Crystal record: CaLa2RhS5O (P1)

This crystal was derived from CaLa2CoO6 (R-3) by replacing Co by Rh, then replacing 83.3% of the O by S in an ordered pattern.

How was it computed?
Our DFT code relaxed the cell in r2SCAN, with our DFT code's soft PAW datasets, plane waves to 500 eV, Gaussian smearing of 0.1 eV. That geometry also served for the hybrid HSE06 (our DFT code).

Computing times, on virtual CPUs of a shared AMD EPYC server
Method | k-points | One run
r2SCAN (our DFT code) | 7×7×7 | 5.6 min on 1 CPU
r2SCAN (VASP) | 7×7×7 | not given
r2SCAN (our DFT code, second run) | 7×7×7 | 3.6 min on 1 CPU
HSE06 (our DFT code) | 7×7×7 | 4.5 min on 8 CPUs
HSE06 (VASP) | 6×6×6 | not given
PBEsol+DMFT (w2dynamics) | 8×6×6 | not given
One run is the wall time to compute the 10-atom cell from scratch, at fixed geometry with those k-points, plus any analysis of its bands, orbitals and charges, which differs between methods. HSE06 (VASP) takes its exact exchange from every second k-point along each axis. DMFT's k-points and times are for primitive cells, which can have fewer atoms, and one run covers its bands and all the iterations of its loop.

The cell's proportions changed by 30% as it relaxed. A machine-learned potential finds that this structure, once disturbed, distorts and gains at least 13 meV per atom. The formation energy's elemental references include the S8 molecule. HSE06 tends to make a metal's bands too wide and its moments too large, so a GGA is often nearer to measurement. The density of states is a broadened average over interpolated bands, and can be 20% or more from the value at the Fermi level itself.

Where are the atoms?
The crystal is triclinic (P1). Its primitive cell in JSON:
{"lattice_angstrom": [[3.0696, -1.3169, 4.69], [-0.0107, 4.5158, 5.4057], [-3.9137, -1.7945, 5.0648]], "species": ["S", "S", "S", "S", "S", "O", "Ca", "Rh", "La", "La"], "fractional": [[0.2485, 0.6286, 0.8304], [0.7517, 0.329, 0.1906], [0.1522, 0.7427, 0.3321], [0.6102, 0.8183, 0.2981], [0.4386, 0.1417, 0.736], [0.8731, 0.3469, 0.6248], [0.9445, 0.0401, 0.9291], [0.51, 0.4833, 0.5103], [0.2107, 0.3034, 0.3058], [0.7605, 0.6659, 0.7428]]}

What is known of its stability?
At 0 K, PBEsol in our DFT code finds no imaginary vibration at the zone centre, though the machine-learned potential SevenNet-0 finds it unstable, with imaginary vibration in a supercell of 80 atoms (down to 84i cm⁻¹).

What does the calculation predict?
Method | Formation energy (eV/atom) | Volume per atom (Å³) | Density of states within 0.4 eV of E_F (states/eV per atom)
r2SCAN | −1.956 | 21.07 | 0.21
HSE06 | n/a | n/a | 0.11

It has no band gap in r2SCAN, and the states at the Fermi level are mainly S p and Rh d. It has none in HSE06 either. Dynamical mean-field theory (PBEsol+DMFT in w2dynamics; U = 4.5 eV and J = 0.67 eV on Rh d; a static U of 8 eV on O p and 3 eV on S p; no 4f states) describes the paramagnet at 600 K. Such results depend on U and J, and some true Mott insulators stay metals. The paramagnet is a Fermi liquid. It has a mass enhancement of 1.0 and no large unscreened d moment.